Crystal record: Ga3Al5As4P4 (R3m)

Ga3Al5As4P4 was modelled from Ga3Al5As4Sb4 (R3m; itself made from AlSb by substitution) by replacing Sb by P.

Method
Structure relaxed by r2SCAN in our DFT code. Also run on that structure: the hybrid HSE06 (our DFT code).

Computing times, on virtual CPUs of a shared AMD EPYC server
Method | k-points | One run
r2SCAN (our DFT code) | 7×7×7 | 2.2 min on 2 CPUs
r2SCAN+D3(BJ) (our DFT code) | 7×7×7 | 92 s on 2 CPUs
r2SCAN-L (VASP) | 7×7×7 | not given
HSE06 (our DFT code) | 4×4×4 | 1.7 min on 4 CPUs
PBE0 (our DFT code) | 4×4×4 | 1.7 min on 4 CPUs
One run is the wall time to compute the 16-atom cell from scratch, at fixed geometry with those k-points, plus any analysis of its bands, orbitals and charges, which differs between methods.

The formation energy's elemental references include orthorhombic P. For the thermal conductivity, force constants were fitted to randomly displaced supercells, with k-meshes of their own, for the phonons' Boltzmann equation with three-phonon, four-phonon and isotope scattering. The crystal is perfect, ordered and at its 0 K volume, and conduction and scattering by electrons are left out. With r2SCAN or PBEsol, half of about 90 measured crystals came within a fifth and nine in ten within a factor of 2, not counting the softest and most anharmonic, for which no value is given. A random alloy can conduct several times less than an ordered one, and tens of times less if its masses differ widely. A learned potential lacks long-range dipole forces, and is typically 10 to 25% from DFT.

Structure
The crystal is trigonal, R3m (No. 160, hexagonal axes), with a = 3.940 Å, c = 77.183 Å. Its sites are Al 3a (0, 0, 0.9998), 3a (0, 0, 0.6235), 3a (0, 0, 0.8758), 3a (0, 0, 0.5019), 3a (0, 0, 0.3736); Ga 3a (0, 0, 0.2497), 3a (0, 0, 0.1258), 3a (0, 0, 0.7498); As 3a (0, 0, 0.6553), 3a (0, 0, 0.1576), 3a (0, 0, 0.7815), 3a (0, 0, 0.4055); P 3a (0, 0, 0.2805), 3a (0, 0, 0.9065), 3a (0, 0, 0.5327), 3a (0, 0, 0.0305).

Properties
Property | r2SCAN | HSE06
Band gap (eV) | 1.40 | 1.72
Formation energy (eV/atom) | −0.609 | n/a
Volume per atom (Å³) | 21.62 | n/a
Mean lattice thermal conductivity at 300 K (W/(m K)) | 32.4 | n/a

In r2SCAN the gap is indirect; the valence edge is mainly As p. PBE0 typically makes a semiconductor's gap 0.5 eV too wide. The hybrid PBE0 in our DFT code disagrees on the band gap, giving 2.39 eV. The machine-learned potential PET-OMAD-S disagrees on the formation energy, giving −0.440 eV/atom.

Stability
At 0 K, r2SCAN finds no imaginary vibration at the zone centre.